Relaxed structures: Ir2NiGa

In Ir2NiGa, every Ni atom was replaced by Co or Pd. Each began in the structure of Ir2NiGa, and the atoms and the lattice relaxed within its symmetry.

Ir2NiGa (P4/mmm), relaxed in optB86b-vdW (VASP):
{"group": "P4/mmm", "cell": {"a": 4.221, "c": 2.964}, "sites": [["Ga", "1c", 0.5, 0.5, 0], ["Ir", "2e", 0, 0.5, 0.5], ["Ni", "1a", 0, 0, 0]]}

Ir2NiGa (P4/mmm), relaxed in LDA (SIESTA):
{"group": "P4/mmm", "cell": {"a": 4.18, "c": 2.912}, "sites": [["Ga", "1c", 0.5, 0.5, 0], ["Ir", "2e", 0, 0.5, 0.5], ["Ni", "1a", 0, 0, 0]]}

Ir2CoGa (P4/mmm), spin-polarized, not the ground state, unstable to distortion according to a learned potential, relaxed in optB86b-vdW (VASP):
{"group": "P4/mmm", "cell": {"a": 4.282, "c": 2.886}, "sites": [["Co", "1a", 0, 0, 0], ["Ga", "1c", 0.5, 0.5, 0], ["Ir", "2e", 0, 0.5, 0.5]]}

Ir2CoGa (P4/mmm), spin-polarized, not the ground state, unstable to distortion according to a learned potential, relaxed in OFR2 (VASP):
{"group": "P4/mmm", "cell": {"a": 4.245, "c": 2.881}, "sites": [["Co", "1a", 0, 0, 0], ["Ga", "1c", 0.5, 0.5, 0], ["Ir", "2e", 0, 0.5, 0.5]]}

Ir2CoGa (P4/mmm), spin-polarized, not the ground state, unstable to distortion according to a learned potential, relaxed in r2SCAN (our DFT code) (doubtful):
{"group": "P4/mmm", "cell": {"a": 4.254, "c": 2.992}, "sites": [["Co", "1a", 0, 0, 0], ["Ga", "1c", 0.5, 0.5, 0], ["Ir", "2e", 0, 0.5, 0.5]]}

Ir2CoGa (P4/mmm), spin-polarized, not the ground state, unstable to distortion according to a learned potential, relaxed in HSE06 (our DFT code) (doubtful):
{"group": "P4/mmm", "cell": {"a": 4.218, "c": 3.031}, "sites": [["Co", "1a", 0, 0, 0], ["Ga", "1c", 0.5, 0.5, 0], ["Ir", "2e", 0, 0.5, 0.5]]}

Ir2PdGa (P4/mmm), unstable to distortion according to a learned potential, relaxed in optB86b-vdW (VASP):
{"group": "P4/mmm", "cell": {"a": 4.406, "c": 2.969}, "sites": [["Ga", "1c", 0.5, 0.5, 0], ["Ir", "2e", 0, 0.5, 0.5], ["Pd", "1a", 0, 0, 0]]}

Ir2PdGa (P4/mmm), unstable to distortion according to a learned potential, relaxed in OFR2 (VASP):
{"group": "P4/mmm", "cell": {"a": 4.377, "c": 2.951}, "sites": [["Ga", "1c", 0.5, 0.5, 0], ["Ir", "2e", 0, 0.5, 0.5], ["Pd", "1a", 0, 0, 0]]}

Ir2PdGa (P4/mmm), unstable to distortion according to a learned potential, relaxed in r2SCAN (our DFT code):
{"group": "P4/mmm", "cell": {"a": 4.381, "c": 2.974}, "sites": [["Ga", "1c", 0.5, 0.5, 0], ["Ir", "2e", 0, 0.5, 0.5], ["Pd", "1a", 0, 0, 0]]}

Ir2PdGa (P4/mmm), unstable to distortion according to a learned potential, relaxed in LDA (SIESTA):
{"group": "P4/mmm", "cell": {"a": 4.359, "c": 2.92}, "sites": [["Ga", "1c", 0.5, 0.5, 0], ["Ir", "2e", 0, 0.5, 0.5], ["Pd", "1a", 0, 0, 0]]}

Ir2PdGa (P4/mmm), held on the lattice of Ir2NiGa, relaxed in PBEsol (our DFT code):
{"group": "P4/mmm", "cell": {"a": 4.19, "c": 2.944}, "sites": [["Ga", "1c", 0.5, 0.5, 0], ["Ir", "2e", 0, 0.5, 0.5], ["Pd", "1a", 0, 0, 0]]}

Ir2PdGa (P4/mmm), held on the lattice of Ir2NiGa, relaxed in optB86b-vdW (VASP):
{"group": "P4/mmm", "cell": {"a": 4.221, "c": 2.964}, "sites": [["Ga", "1c", 0.5, 0.5, 0], ["Ir", "2e", 0, 0.5, 0.5], ["Pd", "1a", 0, 0, 0]]}

Ir2PdGa (P4/mmm), held on the lattice of Ir2NiGa, relaxed in OFR2 (VASP):
{"group": "P4/mmm", "cell": {"a": 4.188, "c": 2.951}, "sites": [["Ga", "1c", 0.5, 0.5, 0], ["Ir", "2e", 0, 0.5, 0.5], ["Pd", "1a", 0, 0, 0]]}

Ir2PdGa (P4/mmm), held on the lattice of Ir2NiGa, relaxed in r2SCAN (our DFT code):
{"group": "P4/mmm", "cell": {"a": 4.198, "c": 2.959}, "sites": [["Ga", "1c", 0.5, 0.5, 0], ["Ir", "2e", 0, 0.5, 0.5], ["Pd", "1a", 0, 0, 0]]}

Ir2PdGa (P4/mmm), held on the lattice of Ir2NiGa, relaxed in HSE06 (our DFT code):
{"group": "P4/mmm", "cell": {"a": 4.171, "c": 2.974}, "sites": [["Ga", "1c", 0.5, 0.5, 0], ["Ir", "2e", 0, 0.5, 0.5], ["Pd", "1a", 0, 0, 0]]}
